Magnetic moments of BaMn9Ge4 (I4/mcm)

The starting structure is that of SrCu9Ge4 (I4/mcm), with Cu replaced by Mn, and Sr replaced by Ba.

VASP relaxed the atoms and the lattice in PBE, with PBE PAW potentials (Mn_pv, Ge_d, Ba_sv_GW), a 520 eV cutoff, Gaussian smearing of 0.1 eV and 5×5×5 k-points along the computed cell's own vectors. The spins are collinear and spin–orbit coupling is left out, so no moment has an orbital part. An atom's moment is the part within a sphere round it, so the atoms' moments needn't add up to the cell's. In a test, such moments on V to Ni lay typically 0.2 to 0.4 μB from measured ordered moments. In a test, a search of spin orders like the one below ended with antiparallel spins for three in four known antiferromagnets, and with parallel ones for seven in eight ferromagnets.

Computing times, on virtual CPUs of a shared Intel Xeon server
Method | k-points | Work | Runs | Total CPU time
PBE (VASP) | 5×5×5 | 1 cell of 28 atoms, relaxed | 5 | 19 h
A total includes any relaxation, mostly from another method's geometry, and further runs for band edges, spin states, other properties or references, whose cells and meshes can differ.

The PBE formation energy is against the pure elements, each relaxed by the same method, and has no fitted corrections. In a test on known compounds, such values lay typically 0.05 eV per atom from measured enthalpies, and over 0.18 in one case of ten. It doesn't show whether the crystal is stable against other compounds.

Property | Method and value
Net spin moment of the 28-atom cell | PBE gives 17.43 μB
Formation energy | PBE gives −0.069 eV/atom
Volume | PBE gives 14.26 Å³ per atom

In PBE the state given has antiparallel spins that don't cancel, and no gap or one of under 0.1 eV. Its spins started with sizes of 4 μB on Mn. The crystal was first relaxed from a start with parallel spins, and two other patterns of signs were then tried at that geometry. The first state is the one given. The nearest other had antiparallel spins that cancel, and lay within 1 meV per atom of Mn of it, above or below. So small a difference leaves the true order open. The relaxation kept the symmetry of the atoms and their starting spins. Any distortions of under 0.02 Å were then averaged out.

The crystal is tetragonal, I4/mcm (No. 140), with a = 8.132 Å, c = 12.075 Å. These and the sites are of the conventional cell, and the computed one has 28 atoms.

Element | Site | Position | Spin moment in PBE (μB)
Mn | 16l | 0.1127, 0.3873, 0.1721 | 2.12
Mn | 16k | 0.0534, 0.1899, 0 | −0.28
Mn | 4d | 0, 1/2, 0 | 1.38
Ge | 16l | 0.3198, 0.1802, 0.1226 | −0.05
Ba | 4a | 0, 0, 1/4 | 0.00